Relaxed structures: TaMoSe2Te2

In TaMoSe2Te2, every Ta atom was replaced by V or Nb. Each began in the structure of TaMoSe2Te2, and the atoms and the lattice relaxed within its symmetry.

TaMoSe2Te2 (P3m1), relaxed in PBE+D3(BJ) (VASP):
{"group": "P3m1", "cell": {"a": 3.458, "c": 13.196}, "sites": [["Mo", "1a", 0, 0, 0.735], ["Se", "1a", 0, 0, 0.3899], ["Se", "1c", "2/3", "1/3", 0.6143], ["Ta", "1c", "2/3", "1/3", 0.2661], ["Te", "1a", 0, 0, 0.1193], ["Te", "1c", "2/3", "1/3", 0.8753]]}

TaMoSe2Te2 (P3m1), relaxed in optB88-vdW (Quantum ESPRESSO):
{"group": "P3m1", "cell": {"a": 3.526, "c": 13.69}, "sites": [["Mo", "1a", 0, 0, 0.7333], ["Se", "1a", 0, 0, 0.3862], ["Se", "1c", "2/3", "1/3", 0.6172], ["Ta", "1c", "2/3", "1/3", 0.268], ["Te", "1a", 0, 0, 0.1266], ["Te", "1c", "2/3", "1/3", 0.8688]]}

TaMoSe2Te2 (P3m1), relaxed in LDA (SIESTA):
{"group": "P3m1", "cell": {"a": 3.454, "c": 13.24}, "sites": [["Mo", "1a", 0, 0, 0.7347], ["Se", "1a", 0, 0, 0.3891], ["Se", "1c", "2/3", "1/3", 0.614], ["Ta", "1c", "2/3", "1/3", 0.2665], ["Te", "1a", 0, 0, 0.1213], ["Te", "1c", "2/3", "1/3", 0.8745]]}

VMoSe2Te2 (P3m1), spin-polarized, relaxed in PBE+D3(BJ) (VASP):
{"group": "P3m1", "cell": {"a": 3.398, "c": 13.05}, "sites": [["Mo", "1a", 0, 0, 0.7333], ["Se", "1a", 0, 0, 0.3835], ["Se", "1c", "2/3", "1/3", 0.6098], ["Te", "1a", 0, 0, 0.1275], ["Te", "1c", "2/3", "1/3", 0.8771], ["V", "1c", "2/3", "1/3", 0.2688]]}

NbMoSe2Te2 (P3m1), relaxed in PBE+D3(BJ) (VASP):
{"group": "P3m1", "cell": {"a": 3.452, "c": 13.185}, "sites": [["Mo", "1a", 0, 0, 0.7345], ["Nb", "1c", "2/3", "1/3", 0.2667], ["Se", "1a", 0, 0, 0.3907], ["Se", "1c", "2/3", "1/3", 0.6137], ["Te", "1a", 0, 0, 0.1192], ["Te", "1c", "2/3", "1/3", 0.8752]]}

NbMoSe2Te2 (P3m1), relaxed in optB88-vdW (Quantum ESPRESSO):
{"group": "P3m1", "cell": {"a": 3.525, "c": 13.688}, "sites": [["Mo", "1a", 0, 0, 0.7329], ["Nb", "1c", "2/3", "1/3", 0.2686], ["Se", "1a", 0, 0, 0.387], ["Se", "1c", "2/3", "1/3", 0.6169], ["Te", "1a", 0, 0, 0.1262], ["Te", "1c", "2/3", "1/3", 0.8685]]}

NbMoSe2Te2 (P3m1), relaxed in r2SCAN+rVV10 (VASP):
{"group": "P3m1", "cell": {"a": 3.505, "c": 13.629}, "sites": [["Mo", "1a", 0, 0, 0.733], ["Nb", "1c", "2/3", "1/3", 0.2684], ["Se", "1a", 0, 0, 0.3872], ["Se", "1c", "2/3", "1/3", 0.6175], ["Te", "1a", 0, 0, 0.1267], ["Te", "1c", "2/3", "1/3", 0.8671]]}

NbMoSe2Te2 (P3m1), relaxed in LDA (SIESTA):
{"group": "P3m1", "cell": {"a": 3.455, "c": 13.29}, "sites": [["Mo", "1a", 0, 0, 0.7342], ["Nb", "1c", "2/3", "1/3", 0.2671], ["Se", "1a", 0, 0, 0.3898], ["Se", "1c", "2/3", "1/3", 0.6141], ["Te", "1a", 0, 0, 0.1213], ["Te", "1c", "2/3", "1/3", 0.8735]]}

VMoSe2Te2 (P3m1), held on the lattice of TaMoSe2Te2, spin-polarized, relaxed in PBE+D3(BJ) (VASP):
{"group": "P3m1", "cell": {"a": 3.458, "c": 13.197}, "sites": [["Mo", "1a", 0, 0, 0.7335], ["Se", "1a", 0, 0, 0.3812], ["Se", "1c", "2/3", "1/3", 0.6126], ["Te", "1a", 0, 0, 0.1299], ["Te", "1c", "2/3", "1/3", 0.8741], ["V", "1c", "2/3", "1/3", 0.2687]]}
